Relaxed structures: Eu4Sb2O

In Eu4Sb2O, every Eu atom was replaced by Sr or Yb. Each began in the structure of Eu4Sb2O, and the atoms and the lattice relaxed within its symmetry.

Sr4Sb2O (I4/mmm), relaxed in PBEsol (VASP):
{"group": "I4/mmm", "cell": {"a": 4.937, "c": 17.118}, "sites": [["O", "2a", 0, 0, 0], ["Sb", "4e", 0, 0, 0.362], ["Sr", "4c", 0, 0.5, 0], ["Sr", "4e", 0, 0, 0.1681]]}

Yb4Sb2O (I4/mmm), unstable to distortion according to a learned potential, relaxed in PBEsol (VASP):
{"group": "I4/mmm", "cell": {"a": 4.581, "c": 15.81}, "sites": [["O", "2a", 0, 0, 0], ["Sb", "4e", 0, 0, 0.3599], ["Yb", "4c", 0, 0.5, 0], ["Yb", "4e", 0, 0, 0.1605]]}

Yb4Sb2O (I4/mmm), held on the lattice of Eu4Sb2O, relaxed in PBEsol (VASP):
{"group": "I4/mmm", "cell": {"a": 4.766, "c": 16.49}, "sites": [["O", "2a", 0, 0, 0], ["Sb", "4e", 0, 0, 0.3628], ["Yb", "4c", 0, 0.5, 0], ["Yb", "4e", 0, 0, 0.1578]]}
